Relaxed structures: Be17Ta2

One point defect at a time was put into Be17Ta2: Be vacancy (10-fold site); Be vacancy (12-fold site); Be-on-Ta antisite. The perfect cell has 38 atoms. Its lattice was held, and the atoms relaxed.

Be17Ta2 (R-3m), relaxed in r2SCAN:
{"group": "R-3m", "cell": {"a": 7.347, "c": 10.687}, "sites": [["Be", "6c", 0, 0, 0.0991], ["Be", "9d", 0, 0.5, 0.5], ["Be", "18f", 0, 0.2951, 0], ["Be", "18h", 0.0056, 0.5028, 0.1556], ["Ta", "6c", 0, 0, 0.3409]]}

Be17Ta2 (R-3m), relaxed in PBEsol:
{"group": "R-3m", "cell": {"a": 7.321, "c": 10.649}, "sites": [["Be", "6c", 0, 0, 0.0991], ["Be", "9d", 0, 0.5, 0.5], ["Be", "18f", 0, 0.2952, 0], ["Be", "18h", 0.0056, 0.5028, 0.1555], ["Ta", "6c", 0, 0, 0.3407]]}

A neutral Be vacancy (10-fold site) in Be17Ta2 (R-3m), 38-atom cell, relaxed in r2SCAN:
{"group": "C2/m", "cell": {"a": 12.726, "b": 7.347, "c": 8.292, "beta": 120.77}, "sites": [["Be", "2a", 0, 0, 0], ["Be", "4e", 0.25, 0.25, 0], ["Be", "4f", 0.25, 0.25, 0.5], ["Be", "4i", 0.1679, 0, 0.5153], ["Be", "4i", 0.168, 0.5, 0.0126], ["Be", "4i", 0.1999, 0.5, 0.5979], ["Be", "4i", 0.2036, 0, 0.1042], ["Be", "8j", 0.0761, 0.2508, 0.4811], ["Be", "8j", 0.0765, 0.2529, 0.9834], ["Be", "8j", 0.0993, 0.355, 0.747], ["Be", "8j", 0.1028, 0.1471, 0.25], ["Be", "8j", 0.2474, 0.2108, 0.7472], ["Ta", "4i", 0.0792, 0, 0.7369], ["Ta", "4i", 0.0823, 0.5, 0.2358]]}

A neutral Be vacancy (10-fold site) in Be17Ta2 (R-3m), 38-atom cell, relaxed in PBEsol:
{"group": "C2/m", "cell": {"a": 12.68, "b": 7.321, "c": 8.262, "beta": 120.77}, "sites": [["Be", "2d", 0, 0.5, 0.5], ["Be", "4e", 0.25, 0.25, 0], ["Be", "4f", 0.25, 0.25, 0.5], ["Be", "4i", 0.1679, 0.5, 0.0155], ["Be", "4i", 0.1681, 0, 0.5127], ["Be", "4i", 0.1997, 0, 0.0979], ["Be", "4i", 0.2036, 0.5, 0.604], ["Be", "8j", 0.076, 0.2491, 0.981], ["Be", "8j", 0.0764, 0.247, 0.4834], ["Be", "8j", 0.0992, 0.1451, 0.2468], ["Be", "8j", 0.1027, 0.3528, 0.7499], ["Be", "8j", 0.2474, 0.2894, 0.2472], ["Ta", "4i", 0.0792, 0.5, 0.237], ["Ta", "4i", 0.0823, 0, 0.736]]}

A neutral Be vacancy (12-fold site) in Be17Ta2 (R-3m), 38-atom cell, relaxed in r2SCAN:
{"group": "C2", "cell": {"a": 12.726, "b": 7.347, "c": 8.292, "beta": 120.77}, "sites": [["Be", "2a", 0, 0.295, 0], ["Be", "2a", 0, 0.7061, 0], ["Be", "2b", 0, 0.2045, 0.5], ["Be", "4c", 0.0002, 0.7508, 0.7434], ["Be", "4c", 0.0007, 0.2505, 0.751], ["Be", "4c", 0.0478, 0.9999, 0.1487], ["Be", "4c", 0.0503, 0.4953, 0.6482], ["Be", "4c", 0.0808, 0.5008, 0.2354], ["Be", "4c", 0.0819, 0.0021, 0.7364], ["Be", "4c", 0.1466, 0.8524, 0.9985], ["Be", "4c", 0.1472, 0.3533, 0.4999], ["Be", "4c", 0.1476, 0.1481, 0.0006], ["Be", "4c", 0.1493, 0.647, 0.5014], ["Be", "4c", 0.1735, 0.753, 0.7657], ["Be", "4c", 0.1736, 0.7454, 0.2696], ["Be", "4c", 0.1741, 0.2469, 0.7682], ["Be", "4c", 0.1749, 0.2536, 0.2693], ["Be", "4c", 0.2499, 0.0003, 0.2511], ["Ta", "4c", 0.1665, 0.9979, 0.5104], ["Ta", "4c", 0.1691, 0.5024, 0.0081]]}

A neutral Be vacancy (12-fold site) in Be17Ta2 (R-3m), 38-atom cell, relaxed in PBEsol:
{"group": "C2", "cell": {"a": 12.68, "b": 7.321, "c": 8.262, "beta": 120.77}, "sites": [["Be", "2a", 0, 0.2953, 0], ["Be", "2a", 0, 0.7059, 0], ["Be", "2b", 0, 0.2044, 0.5], ["Be", "4c", 0.0002, 0.7508, 0.7432], ["Be", "4c", 0.0007, 0.2504, 0.7509], ["Be", "4c", 0.0478, 0.9999, 0.1488], ["Be", "4c", 0.0504, 0.4953, 0.6483], ["Be", "4c", 0.0807, 0.5009, 0.2352], ["Be", "4c", 0.0817, 0.002, 0.7357], ["Be", "4c", 0.1466, 0.8523, 0.9983], ["Be", "4c", 0.1473, 0.3533, 0.5], ["Be", "4c", 0.1477, 0.1481, 0.0005], ["Be", "4c", 0.1491, 0.6468, 0.5015], ["Be", "4c", 0.1736, 0.7455, 0.2698], ["Be", "4c", 0.1736, 0.753, 0.7658], ["Be", "4c", 0.1742, 0.2467, 0.7682], ["Be", "4c", 0.175, 0.2537, 0.2693], ["Be", "4c", 0.2499, 0.0003, 0.251], ["Ta", "4c", 0.1666, 0.998, 0.5102], ["Ta", "4c", 0.1691, 0.5024, 0.0081]]}

A neutral Be-on-Ta antisite in Be17Ta2 (R-3m), 38-atom cell, relaxed in r2SCAN:
{"group": "R3m", "cell": {"a": 7.347, "c": 21.373}, "sites": [["Be", "3a", 0, 0, 0.0502], ["Be", "3a", 0, 0, 0.2105], ["Be", "3a", 0, 0, 0.4496], ["Be", "3a", 0, 0, 0.5485], ["Be", "3a", 0, 0, 0.9488], ["Be", "9b", 0.0025, 0.5013, 0.9223], ["Be", "9b", 0.0115, 0.5058, 0.4187], ["Be", "9b", 0.1671, 0.3341, 0.581], ["Be", "9b", 0.1673, 0.3346, 0.9115], ["Be", "9b", 0.1696, 0.3393, 0.411], ["Be", "9b", 0.1727, 0.3453, 0.0803], ["Be", "18c", 0.028, 0.353, 0.1655], ["Be", "18c", 0.0423, 0.3744, 0.666], ["Ta", "3a", 0, 0, 0.3332], ["Ta", "3a", 0, 0, 0.6683], ["Ta", "3a", 0, 0, 0.8277]]}

A neutral Be-on-Ta antisite in Be17Ta2 (R-3m), 38-atom cell, relaxed in PBEsol:
{"group": "R3m", "cell": {"a": 7.321, "c": 21.298}, "sites": [["Be", "3a", 0, 0, 0.051], ["Be", "3a", 0, 0, 0.4513], ["Be", "3a", 0, 0, 0.5504], ["Be", "3a", 0, 0, 0.7909], ["Be", "3a", 0, 0, 0.9493], ["Be", "9b", 0.001, 0.5005, 0.7523], ["Be", "9b", 0.0013, 0.5007, 0.4218], ["Be", "9b", 0.006, 0.503, 0.9223], ["Be", "9b", 0.0121, 0.5061, 0.253], ["Be", "9b", 0.1679, 0.3358, 0.411], ["Be", "9b", 0.1725, 0.345, 0.9147], ["Be", "18c", 0.0012, 0.2925, 0.0007], ["Be", "18c", 0.0086, 0.3144, 0.5011], ["Ta", "3a", 0, 0, 0.1722], ["Ta", "3a", 0, 0, 0.3318], ["Ta", "3a", 0, 0, 0.667]]}
